Relaxed structures: WAl4

In WAl4, one W atom in 6 (11-fold site) was replaced by Na, Sn or Sb. All runs used one cell of 30 atoms, in which the atoms and the lattice relaxed.

Na substituting for W (11-fold site) in WAl4 (Cm), 1 in 6, relaxed in r2SCAN (VASP):
30
Lattice="4.4128 0.0307 5.1557 -6.1726 -0.0781 5.145 2.5544 -8.8836 0.0277" pbc="T T T"
Al 1.429 -6.732 0.966
Al 1.628 -1.383 1.558
Al 1.133 -4.207 2.176
Al 1.268 -8.875 2.482
W 0.137 -6.439 3.366
W -2.418 -2.443 3.399
Na 3.057 -2.438 3.582
Al 2.742 -6.761 3.933
Al 0.174 -2.145 3.91
Al -2.517 -6.802 4.075
Al -0.836 -8.827 4.377
Al 4.4 -8.752 4.387
Al -1.089 -4.462 4.694
Al -3.726 -4.448 4.768
Al 1.49 -4.483 4.865
Al 4.202 -4.696 4.979
W 1.721 -8.897 5.134
Al -1.983 -2.226 6.018
Al 0.462 -6.681 6.089
Al 3.552 -2.258 6.363
Al 0.717 -1.43 6.577
Al 3.119 -7.502 6.731
Al -2.101 -7.71 6.794
Al -2.371 -4.949 7.113
Al 2.763 -4.734 7.318
Al 0.144 -4.128 7.318
Al 0.464 -8.847 7.614
W -0.718 -6.448 8.574
Al -0.467 -1.983 9.16
W -1.747 -0.081 10.278

Na substituting for W (11-fold site) in WAl4 (Cm), 1 in 6, relaxed in PBEsol (VASP):
30
Lattice="4.4096 0.0268 5.1556 -6.1797 -0.0736 5.1548 2.5623 -8.8899 0.026" pbc="T T T"
Al 1.405 -6.743 0.962
Al 1.603 -1.388 1.561
Al 1.144 -4.219 2.165
Al 1.286 -8.878 2.492
W 0.148 -6.444 3.377
W -2.417 -2.448 3.404
Na 3.041 -2.426 3.569
Al 2.754 -6.764 3.948
Al 0.171 -2.142 3.915
Al -2.509 -6.805 4.082
Al -0.839 -8.845 4.368
Al 4.403 -8.765 4.408
Al -1.082 -4.46 4.7
Al -3.717 -4.453 4.782
Al 4.219 -4.655 4.921
Al 1.501 -4.484 4.869
W 1.718 -8.902 5.14
Al -2.013 -2.215 6.023
Al 0.454 -6.692 6.092
Al 3.496 -2.245 6.341
Al 0.686 -1.434 6.602
Al 3.114 -7.514 6.749
Al -2.109 -7.707 6.803
Al -2.35 -4.936 7.131
Al 2.801 -4.738 7.306
Al 0.177 -4.151 7.328
Al 0.486 -8.849 7.628
W -0.712 -6.467 8.582
Al -0.489 -2.016 9.181
W -1.759 -0.079 10.29

Sn substituting for W (11-fold site) in WAl4 (Cm), 1 in 6, relaxed in r2SCAN (VASP):
30
Lattice="4.392 0.0278 5.1426 -6.2245 -0.04 5.2007 2.5966 -8.8805 -0.0137" pbc="T T T"
Al 1.411 -6.759 0.915
Al 1.463 -1.348 1.753
Al 1.142 -4.175 2.047
Al 1.274 -8.87 2.47
W 0.166 -6.403 3.323
W -2.452 -2.453 3.407
Sn 3.256 -2.283 3.527
Al 2.752 -6.716 3.892
Al 0.13 -2.14 3.989
Al -2.492 -6.8 4.093
Al -0.859 -8.845 4.285
Al 4.349 -8.722 4.372
Al -1.072 -4.448 4.665
Al 4.256 -4.581 4.775
Al -3.689 -4.543 4.776
Al 1.513 -4.417 4.811
W 1.694 -8.856 5.129
W 4.374 -0.068 5.112
Al 0.426 -6.592 6.037
Al -2.133 -2.172 5.986
Al 3.454 -2.263 6.414
Al 3.097 -7.466 6.715
Al 0.53 -1.404 6.712
Al -2.126 -7.672 6.758
Al -2.364 -4.945 7.1
Al 2.796 -4.728 7.23
Al 0.162 -4.13 7.329
Al 0.539 -8.69 7.577
W -0.75 -6.468 8.567
Al -0.393 -2.171 9.592

Sn substituting for W (11-fold site) in WAl4 (Cm), 1 in 6, relaxed in PBEsol (VASP):
30
Lattice="4.3934 0.039 5.1412 -6.2469 -0.0604 5.2169 2.576 -8.8618 -0.0148" pbc="T T T"
Al 1.383 -6.744 0.925
Al 1.453 -1.418 1.683
Al 1.119 -4.19 2.076
Al 1.258 -8.851 2.486
W 0.139 -6.398 3.344
W -2.457 -2.452 3.423
Sn 3.222 -2.274 3.505
Al 2.732 -6.694 3.903
Al 0.126 -2.139 3.986
Al -2.527 -6.787 4.122
Al -0.876 -8.825 4.311
Al 4.333 -8.702 4.401
Al -1.102 -4.444 4.68
Al 4.239 -4.552 4.773
Al -3.732 -4.515 4.81
Al 1.487 -4.407 4.84
W 1.673 -8.837 5.137
W 4.375 -0.051 5.113
Al -2.116 -2.175 6.005
Al 0.37 -6.597 6.054
Al 3.388 -2.239 6.386
Al 3.07 -7.439 6.725
Al 0.546 -1.406 6.7
Al -2.167 -7.708 6.803
Al -2.391 -4.96 7.117
Al 2.781 -4.711 7.243
Al 0.14 -4.135 7.349
Al 0.547 -8.686 7.603
W -0.782 -6.474 8.592
Al -0.437 -2.125 9.463

Sb substituting for W (11-fold site) in WAl4 (Cm), 1 in 6, relaxed in r2SCAN (VASP):
30
Lattice="4.392 0.0461 5.1251 -6.2761 -0.0193 5.2267 2.6108 -8.876 -0.0574" pbc="T T T"
Al 1.437 -6.75 0.884
Al 1.367 -1.365 1.87
Al 1.139 -4.148 2.014
Al 1.256 -8.853 2.436
W 0.148 -6.378 3.279
W -2.497 -2.43 3.431
Sb 3.434 -2.268 3.42
Al 2.742 -6.694 3.831
Al 0.082 -2.129 4.027
Al -2.516 -6.789 4.077
Al -0.884 -8.822 4.234
Al 4.342 -8.721 4.328
Al -1.095 -4.441 4.64
Al -4.771 -2.197 4.605
Al -3.728 -4.553 4.747
Al 4.259 -4.599 4.754
Al 1.498 -4.371 4.771
W 1.659 -8.805 5.097
W 4.368 -0.062 5.096
Al 0.391 -6.534 5.997
Al -2.085 -2.176 5.983
Al 3.344 -2.211 6.359
Al 3.087 -7.404 6.646
Al -2.148 -7.684 6.744
Al 0.498 -1.345 6.724
Al -2.394 -4.983 7.035
Al 2.761 -4.679 7.198
Al 0.107 -4.073 7.301
Al 0.54 -8.614 7.531
W -0.787 -6.444 8.544

Sb substituting for W (11-fold site) in WAl4 (Cm), 1 in 6, relaxed in PBEsol (VASP):
30
Lattice="4.3782 0.0347 5.1162 -6.3099 -0.0004 5.2634 2.6411 -8.8699 -0.0705" pbc="T T T"
Al 1.459 -6.754 0.881
Al 1.265 -1.433 1.864
Al 1.173 -4.158 2.013
Al 1.286 -8.84 2.458
W 0.173 -6.35 3.292
Sb 3.437 -2.312 3.334
W -2.499 -2.406 3.456
Al 2.768 -6.7 3.823
Al -2.506 -6.765 4.092
Al 0.088 -2.107 4.089
Al -0.869 -8.791 4.265
Al 4.354 -8.749 4.328
Al -4.803 -2.172 4.595
Al 4.283 -4.607 4.733
Al -1.087 -4.424 4.665
Al -3.726 -4.529 4.775
Al 1.523 -4.367 4.782
W 1.658 -8.779 5.109
W 4.344 -0.08 5.082
Al 0.386 -6.528 6.015
Al -2.105 -2.156 5.991
Al 3.123 -2.158 6.245
Al 3.096 -7.363 6.634
Al -2.15 -7.71 6.781
Al 0.419 -1.303 6.803
Al -2.375 -4.987 7.049
Al 2.79 -4.642 7.203
Al 0.121 -4.071 7.312
Al 0.547 -8.608 7.55
W -0.79 -6.451 8.569
